Relaxed structures: Sn4GeSi7

One point defect at a time was put into Sn4GeSi7: Si vacancy (site 5 of 7); Sn vacancy (site 3 of 4); H interstitial. The perfect cell has 24 atoms. Its lattice was held, and the atoms relaxed.

A neutral Si vacancy (site 5 of 7) in Sn4GeSi7 (Pm), 24-atom cell, relaxed in PBEsol (GPAW):
23
Lattice="-7.1305 4.1251 0.0277 7.1305 4.1251 -0.0277 0.0392 -4.1251 -10.0103" pbc="T T T"
Si -4.527 -0.03 -9.258
Si 2.604 0.03 -9.285
Ge -1.388 -2.063 -9.191
Ge -1.346 2.063 -9.11
Sn 1.232 -2.063 -8.636
Sn 1.242 2.063 -8.455
Si 4.735 -0.003 -8.252
Si -2.395 0.003 -8.224
Si -2.384 0.03 -5.801
Si -2.384 4.095 -5.801
Sn -5.917 2.063 -5.69
Sn 1.239 2.063 -5.664
Si -0.159 0 -4.951
Si 3.792 2.063 -4.994
Si -0.159 4.125 -4.951
Si -3.425 2.063 -4.896
Si 3.75 2.063 -2.63
Sn -0.104 0.095 -2.334
Sn -0.104 4.031 -2.334
Sn -4.317 3.796 -1.878
Sn 2.814 4.455 -1.906
Si -1.861 2.063 -1.649
Si -1.31 6.188 -1.525

A neutral Sn vacancy (site 3 of 4) in Sn4GeSi7 (Pm), 24-atom cell, relaxed in PBEsol (GPAW):
23
Lattice="-7.1305 4.1251 0.0277 7.1305 4.1251 -0.0277 0.0392 -4.1251 -10.0103" pbc="T T T"
Ge -1.348 2.063 -9.157
Ge -1.288 -2.063 -9.091
Si 2.448 -0.154 -9.068
Si -4.683 0.154 -9.04
Sn 1.239 2.063 -8.543
Si -2.445 0.001 -8.312
Si 4.686 -0.001 -8.339
Sn 1.071 -2.063 -7.681
Si -2.352 -0.03 -5.92
Si -2.352 4.155 -5.92
Sn 1.174 2.063 -5.773
Si -0.07 -0.189 -5.254
Si -0.07 4.314 -5.254
Si 3.712 2.063 -5.078
Si -3.06 2.063 -4.938
Si 3.731 2.063 -2.709
Sn -0.106 -0.066 -2.623
Si -3.348 2.063 -2.565
Sn -0.106 4.191 -2.623
Sn 2.511 4.083 -1.69
Sn -4.619 4.167 -1.662
Si -1.214 2.063 -1.582
Si -1.352 6.188 -1.582

A neutral H interstitial in Sn4GeSi7 (Pm), 24-atom cell, relaxed in PBEsol (GPAW):
25
Lattice="-7.1305 4.1251 0.0277 7.1305 4.1251 -0.0277 0.0392 -4.1251 -10.0103" pbc="T T T"
H -3.632 1.706 -9.852
Si -4.338 0.38 -9.327
Ge -1.442 -2.191 -9.076
Si 2.498 0.044 -9.128
Ge -1.322 1.986 -9.081
Sn 1.279 2.269 -8.534
Sn 1.088 -2.028 -8.392
Si -2.337 -0.096 -8.2
Si 4.674 -0.129 -8.231
Si -2.385 -0.1 -5.834
Si -2.4 4.026 -5.816
Sn 1.207 1.995 -5.746
Sn -5.965 1.964 -5.6
Si -0.179 -0.061 -4.97
Si -3.411 1.951 -4.998
Si 3.728 1.973 -5.024
Si -0.193 4.006 -4.933
Si 3.688 1.9 -2.675
Si -3.428 1.879 -2.64
Sn -0.243 -0.121 -2.392
Sn -0.171 4.01 -2.361
Sn -4.676 3.934 -1.81
Sn 2.51 3.951 -1.686
Si -1.417 1.954 -1.477
Si -1.431 6.048 -1.483
